Relaxed structures: CeO2

In CeO2, one Ce atom in 8 was replaced by K, Nb or Hf. All runs used one cell of 24 atoms, in which the atoms and the lattice relaxed.

K substituting for Ce in CeO2 (Fm-3m), 1 in 8, spin-polarized, relaxed in PBEsol (our DFT code):
{"group": "Fm-3m", "cell": {"a": 10.895}, "sites": [["Ce", "4b", 0, 0, 0.5], ["Ce", "24d", 0, 0.25, 0.25], ["K", "4a", 0, 0, 0], ["O", "32f", 0.1223, 0.1223, 0.3777], ["O", "32f", 0.1359, 0.1359, 0.1359]]}

K substituting for Ce in CeO2 (Fm-3m), 1 in 8, spin-polarized, relaxed in r2SCAN (VASP):
{"group": "Fm-3m", "cell": {"a": 10.98}, "sites": [["Ce", "4b", 0, 0, 0.5], ["Ce", "24d", 0, 0.25, 0.25], ["K", "4a", 0, 0, 0], ["O", "32f", 0.1225, 0.1225, 0.3775], ["O", "32f", 0.1358, 0.1358, 0.1358]]}

Nb substituting for Ce in CeO2 (Fm-3m), 1 in 8, spin-polarized, relaxed in PBEsol (our DFT code):
{"group": "F-43m", "cell": {"a": 10.79}, "sites": [["Ce", "4c", 0.25, 0.25, 0.25], ["Ce", "24f", 0, 0, 0.2543], ["Nb", "4d", 0.25, 0.25, 0.75], ["O", "16e", 0.1144, 0.1144, 0.1144], ["O", "16e", 0.1149, 0.1149, 0.6149], ["O", "16e", 0.131, 0.131, 0.369], ["O", "16e", 0.1468, 0.1468, 0.8532]]}

Nb substituting for Ce in CeO2 (Fm-3m), 1 in 8, spin-polarized, relaxed in r2SCAN (VASP):
{"group": "F-43m", "cell": {"a": 10.877}, "sites": [["Ce", "4c", 0.25, 0.25, 0.25], ["Ce", "24f", 0, 0, 0.2545], ["Nb", "4d", 0.25, 0.25, 0.75], ["O", "16e", 0.1131, 0.1131, 0.6131], ["O", "16e", 0.1131, 0.1131, 0.1131], ["O", "16e", 0.132, 0.132, 0.368], ["O", "16e", 0.148, 0.148, 0.852]]}

Hf substituting for Ce in CeO2 (Fm-3m), 1 in 8, relaxed in PBEsol (our DFT code):
{"group": "F-43m", "cell": {"a": 10.716}, "sites": [["Ce", "4b", 0, 0, 0.5], ["Ce", "24g", 0.0008, 0.25, 0.75], ["Hf", "4a", 0, 0, 0], ["O", "16e", 0.1167, 0.1167, 0.1167], ["O", "16e", 0.1233, 0.1233, 0.6233], ["O", "16e", 0.1249, 0.1249, 0.8751], ["O", "16e", 0.1281, 0.1281, 0.3719]]}

Hf substituting for Ce in CeO2 (Fm-3m), 1 in 8, relaxed in r2SCAN (VASP):
{"group": "F-43m", "cell": {"a": 10.794}, "sites": [["Ce", "4b", 0, 0, 0.5], ["Ce", "24g", 0.0014, 0.25, 0.75], ["Hf", "4a", 0, 0, 0], ["O", "16e", 0.1128, 0.1128, 0.1128], ["O", "16e", 0.1211, 0.1211, 0.6211], ["O", "16e", 0.129, 0.129, 0.871], ["O", "16e", 0.1307, 0.1307, 0.3693]]}
